Relaxed structures: Rb3Cr2Cl9

In Rb3Cr2Cl9, one Cl atom in 18 (4-fold site) was replaced by Se or Br. All runs used one cell of 28 atoms, in which the atoms and the lattice relaxed.

Rb3Cr2Cl9 (P63/mmc), spin-polarized, relaxed in r2SCAN (our DFT code):
{"group": "P6_3/mmc", "cell": {"a": 7.023, "c": 17.787}, "sites": [["Cl", "6h", 0.028, 0.514, 0.75], ["Cl", "12k", 0.1752, 0.3503, 0.5919], ["Cr", "4f", "1/3", "2/3", 0.6611], ["Rb", "2b", 0, 0, 0.25], ["Rb", "4f", "1/3", "2/3", 0.0694]]}

Rb3Cr2Cl9 (P63/mmc), spin-polarized, relaxed in LDA (CP2K):
{"group": "P6_3/mmc", "cell": {"a": 6.731, "c": 17.025}, "sites": [["Cl", "6h", 0.0202, 0.5101, 0.75], ["Cl", "12k", 0.1715, 0.3429, 0.5892], ["Cr", "4f", "1/3", "2/3", 0.6601], ["Rb", "2b", 0, 0, 0.25], ["Rb", "4f", "1/3", "2/3", 0.0718]]}

Se substituting for Cl (4-fold site) in Rb3Cr2Cl9 (P63/mmc), 1 in 18, spin-polarized, relaxed in r2SCAN (our DFT code):
{"group": "Amm2", "cell": {"a": 17.834, "b": 7.094, "c": 12.135}, "sites": [["Cl", "2b", 0.5, 0, 0.513], ["Cl", "4c", 0.1575, 0, 0.1741], ["Cl", "4c", 0.3424, 0, 0.8246], ["Cl", "4d", 0, 0.2279, 0.2564], ["Cl", "4e", 0.5, 0.2268, 0.7424], ["Cl", "8f", 0.1584, 0.2366, 0.4129], ["Cl", "8f", 0.3424, 0.2353, 0.5867], ["Cr", "4c", 0.0882, 0, 0.3358], ["Cr", "4c", 0.4114, 0, 0.6659], ["Rb", "2a", 0, 0, 0.0002], ["Rb", "2b", 0.5, 0, 0], ["Rb", "4c", 0.1831, 0, 0.6686], ["Rb", "4c", 0.3186, 0, 0.3313], ["Se", "2a", 0, 0, 0.4908]]}

Se substituting for Cl (4-fold site) in Rb3Cr2Cl9 (P63/mmc), 1 in 18, spin-polarized, relaxed in PBEsol (our DFT code):
{"group": "Amm2", "cell": {"a": 17.675, "b": 6.986, "c": 11.984}, "sites": [["Cl", "2a", 0, 0, 0.4868], ["Cl", "4c", 0.1572, 0, 0.1753], ["Cl", "4c", 0.3446, 0, 0.8254], ["Cl", "4d", 0, 0.227, 0.2578], ["Cl", "4e", 0.5, 0.2278, 0.7431], ["Cl", "8f", 0.1572, 0.2363, 0.4136], ["Cl", "8f", 0.3411, 0.2367, 0.5874], ["Cr", "4c", 0.0879, 0, 0.3342], ["Cr", "4c", 0.4131, 0, 0.6614], ["Rb", "2a", 0, 0, 0.0003], ["Rb", "2b", 0.5, 0, 0.0002], ["Rb", "4c", 0.1835, 0, 0.6696], ["Rb", "4c", 0.3159, 0, 0.3328], ["Se", "2b", 0.5, 0, 0.5095]]}

Se substituting for Cl (4-fold site) in Rb3Cr2Cl9 (P63/mmc), 1 in 18, spin-polarized, relaxed in LDA (CP2K) (doubtful):
{"group": "Amm2", "cell": {"a": 17.058, "b": 6.766, "c": 11.638}, "sites": [["Cl", "2b", 0.5, 0, 0.5094], ["Cl", "4c", 0.1585, 0, 0.1709], ["Cl", "4c", 0.3397, 0, 0.8285], ["Cl", "4d", 0, 0.2341, 0.2547], ["Cl", "4e", 0.5, 0.2338, 0.7446], ["Cl", "8f", 0.1627, 0.2423, 0.4134], ["Cl", "8f", 0.3396, 0.2418, 0.5851], ["Cr", "4c", 0.0889, 0, 0.3384], ["Cr", "4c", 0.4103, 0, 0.6661], ["Rb", "2a", 0, 0, 0.9987], ["Rb", "2b", 0.5, 0, 0.0001], ["Rb", "4c", 0.1797, 0, 0.6671], ["Rb", "4c", 0.3217, 0, 0.3312], ["Se", "2a", 0, 0, 0.4949]]}

Br substituting for Cl (4-fold site) in Rb3Cr2Cl9 (P63/mmc), 1 in 18, spin-polarized, relaxed in r2SCAN (our DFT code):
{"group": "Amm2", "cell": {"a": 17.85, "b": 7.048, "c": 12.204}, "sites": [["Br", "2a", 0, 0, 0.5021], ["Cl", "2b", 0.5, 0, 0.5132], ["Cl", "4c", 0.1563, 0, 0.1739], ["Cl", "4c", 0.3427, 0, 0.8233], ["Cl", "4d", 0, 0.2272, 0.2627], ["Cl", "4e", 0.5, 0.2283, 0.7414], ["Cl", "8f", 0.1604, 0.237, 0.4102], ["Cl", "8f", 0.3424, 0.2366, 0.5866], ["Cr", "4c", 0.0902, 0, 0.3343], ["Cr", "4c", 0.4114, 0, 0.6654], ["Rb", "2a", 0, 0, 0.0019], ["Rb", "2b", 0.5, 0, 0.9987], ["Rb", "4c", 0.1826, 0, 0.6661], ["Rb", "4c", 0.3198, 0, 0.3315]]}

Br substituting for Cl (4-fold site) in Rb3Cr2Cl9 (P63/mmc), 1 in 18, spin-polarized, relaxed in PBEsol (our DFT code):
{"group": "Amm2", "cell": {"a": 17.717, "b": 6.968, "c": 12.05}, "sites": [["Br", "2b", 0.5, 0, 0.4981], ["Cl", "2a", 0, 0, 0.4865], ["Cl", "4c", 0.1567, 0, 0.1763], ["Cl", "4c", 0.3444, 0, 0.8263], ["Cl", "4d", 0, 0.2276, 0.2586], ["Cl", "4e", 0.5, 0.2266, 0.7375], ["Cl", "8f", 0.1568, 0.2369, 0.4135], ["Cl", "8f", 0.3404, 0.2373, 0.5896], ["Cr", "4c", 0.0877, 0, 0.3345], ["Cr", "4c", 0.4108, 0, 0.6657], ["Rb", "2a", 0, 0, 0.0011], ["Rb", "2b", 0.5, 0, 0.9982], ["Rb", "4c", 0.183, 0, 0.6687], ["Rb", "4c", 0.315, 0, 0.3342]]}

Br substituting for Cl (4-fold site) in Rb3Cr2Cl9 (P63/mmc), 1 in 18, spin-polarized, relaxed in LDA (CP2K):
{"group": "Amm2", "cell": {"a": 17.097, "b": 6.753, "c": 11.699}, "sites": [["Br", "2a", 0, 0, 0.5065], ["Cl", "2b", 0.5, 0, 0.5091], ["Cl", "4c", 0.1592, 0, 0.1704], ["Cl", "4c", 0.3403, 0, 0.8269], ["Cl", "4d", 0, 0.2325, 0.2609], ["Cl", "4e", 0.5, 0.2342, 0.7431], ["Cl", "8f", 0.163, 0.2429, 0.4121], ["Cl", "8f", 0.34, 0.2423, 0.5846], ["Cr", "4c", 0.0912, 0, 0.3342], ["Cr", "4c", 0.4106, 0, 0.6652], ["Rb", "2a", 0, 0, 0.002], ["Rb", "2b", 0.5, 0, 0.9985], ["Rb", "4c", 0.1808, 0, 0.6664], ["Rb", "4c", 0.3222, 0, 0.3314]]}
